Relaxed structures: LuScTa2O8

Biaxial strain was applied to LuScTa2O8 in the (001) plane. Positive strain is tensile. Indices refer to the conventional cell of the ordered crystal (P2). The atoms and the rest of the lattice relaxed, so that the only stress is the imposed one.

LuScTa2O8 (P2), -0.75% biaxial strain in the (001) plane, relaxed in PBEsol (VASP):
{"group": "P2", "cell": {"a": 4.852, "b": 5.635, "c": 5.177, "beta": 92.66}, "sites": [["Lu", "1a", 0, 0.8105, 0], ["O", "2e", 0.2362, 0.1133, 0.8411], ["O", "2e", 0.2382, 0.8932, 0.3533], ["O", "2e", 0.274, 0.3982, 0.3028], ["O", "2e", 0.2892, 0.5984, 0.8038], ["Sc", "1b", 0, 0.1852, 0.5], ["Ta", "1c", 0.5, 0.3201, 0], ["Ta", "1d", 0.5, 0.6779, 0.5]]}

LuScTa2O8 (P2), -1.5% biaxial strain in the (001) plane, relaxed in PBEsol (VASP):
{"group": "P2", "cell": {"a": 4.816, "b": 5.593, "c": 5.207, "beta": 92.92}, "sites": [["Lu", "1a", 0, 0.8092, 0], ["O", "2e", 0.2366, 0.1113, 0.8401], ["O", "2e", 0.2381, 0.8952, 0.3524], ["O", "2e", 0.2717, 0.3994, 0.2996], ["O", "2e", 0.2875, 0.5976, 0.8008], ["Sc", "1b", 0, 0.1859, 0.5], ["Ta", "1c", 0.5, 0.3202, 0], ["Ta", "1d", 0.5, 0.6778, 0.5]]}

LuScTa2O8 (P2), -2.25% biaxial strain in the (001) plane, relaxed in PBEsol (VASP):
{"group": "P2", "cell": {"a": 4.779, "b": 5.55, "c": 5.236, "beta": 93.19}, "sites": [["Lu", "1a", 0, 0.8073, 0], ["O", "2e", 0.2372, 0.1089, 0.8391], ["O", "2e", 0.2383, 0.8975, 0.3513], ["O", "2e", 0.2691, 0.4009, 0.2961], ["O", "2e", 0.2856, 0.5965, 0.7975], ["Sc", "1b", 0, 0.187, 0.5], ["Ta", "1c", 0.5, 0.32, 0], ["Ta", "1d", 0.5, 0.678, 0.5]]}

LuScTa2O8 (P2), -2.25% biaxial strain in the (001) plane, other dimensions held, relaxed in PBEsol (VASP):
{"group": "P2", "cell": {"a": 4.779, "b": 5.55, "c": 5.146, "beta": 92.37}, "sites": [["Lu", "1a", 0, 0.8041, 0], ["O", "2e", 0.2387, 0.1056, 0.8363], ["O", "2e", 0.2405, 0.9013, 0.348], ["O", "2e", 0.2665, 0.4056, 0.2956], ["O", "2e", 0.2837, 0.5913, 0.7971], ["Sc", "1b", 0, 0.1905, 0.5], ["Ta", "1c", 0.5, 0.3149, 0], ["Ta", "1d", 0.5, 0.6831, 0.5]]}
